Crystal record: MoVC2 (P-3m1)

The starting structure is that of MoN (P6_3mc), with half of the Mo replaced by V and N replaced by C in one ordered arrangement.

Structure relaxed by r2SCAN in our DFT code. Also run on that structure: the hybrid HSE06 (our DFT code) and HLE17 (VASP). Relaxed separately: the machine-learned potential PET-OMat-S.

Computing times, on virtual CPUs of a shared AMD EPYC server
Method | k-points | One run
r2SCAN (our DFT code) | 16×16×7 | 28 s on 1 CPU
r2SCAN (VASP) | 16×16×7 | not given
r2SCAN-L (VASP) | 16×16×7 | not given
r2SCAN+D3(BJ)-ATM (our DFT code) | 16×16×7 | 17 s on 1 CPU
HLE17 (VASP) | 16×16×7 | not given
HSE06 (our DFT code) | 15×15×7 | 37 s on 6 CPUs
PET-OMat-S | n/a | under 1 s on 1 CPU
PBEsol+DMFT (w2dynamics) | 14×14×6 | not given
One run is the wall time to compute the 4-atom cell from scratch, at fixed geometry with those k-points, plus any analysis of its bands, orbitals and charges, which differs between methods. DMFT's k-points and times are for primitive cells, which can have fewer atoms, and one run covers its bands and all the iterations of its loop.

The formation energy's elemental references include diamond-cubic C. The Fermi velocity is from interpolated bands, which at times puts it 10 to 20% too low. HSE06 tends to make a metal's bands too wide and its moments too large, so a GGA is often nearer to measurement. HLE17 is the meta-GGA TPSS with its exchange raised by a quarter and its correlation halved, for band gaps. The density of states is a broadened average over interpolated bands, and can be 20% or more from the value at the Fermi level itself.

data_MoVC2
_symmetry_space_group_name_H-M 'P-3m1'
_symmetry_Int_Tables_number 164
_cell_length_a 2.906
_cell_length_b 2.906
_cell_length_c 5.415
_cell_angle_alpha 90
_cell_angle_beta 90
_cell_angle_gamma 120
loop_
_atom_site_label
_atom_site_fract_x
_atom_site_fract_y
_atom_site_fract_z
C1 0.3333 0.6667 0.2377
V1 0 0 0
Mo1 0 0 0.5

Property | Method and value
Formation energy (eV/atom) | r2SCAN gives −0.155, PET-OMat-S gives −0.154
Volume per atom (Å³) | r2SCAN gives 9.90, PET-OMat-S gives 9.93
Bulk modulus (GPa) | PET-OMat-S gives 304
Density of states at E_F (states/eV per atom) | r2SCAN gives 0.77, HSE06 gives 0.56, HLE17 gives 0.92
Highest phonon at Γ (cm⁻¹) | PET-OMat-S gives 685
Mean Fermi velocity (10⁵ m/s) | r2SCAN gives 3.0, HSE06 gives 4.0, HLE17 gives 2.5

It has no band gap in r2SCAN, and the states at the Fermi level are mainly V d and Mo d. It has none in HSE06 either. Dynamical mean-field theory (PBEsol+DMFT in w2dynamics; U = 3.2 eV and J = 0.53 eV on Mo d; U = 4.9 eV and J = 0.64 eV on V d) describes the paramagnet at 600 K. Such results depend on U and J. The paramagnet is a Fermi liquid. It has a mass enhancement of 1.3 and no large unscreened d moment.

At 0 K, LDA in our DFT code finds no imaginary vibration at the zone centre.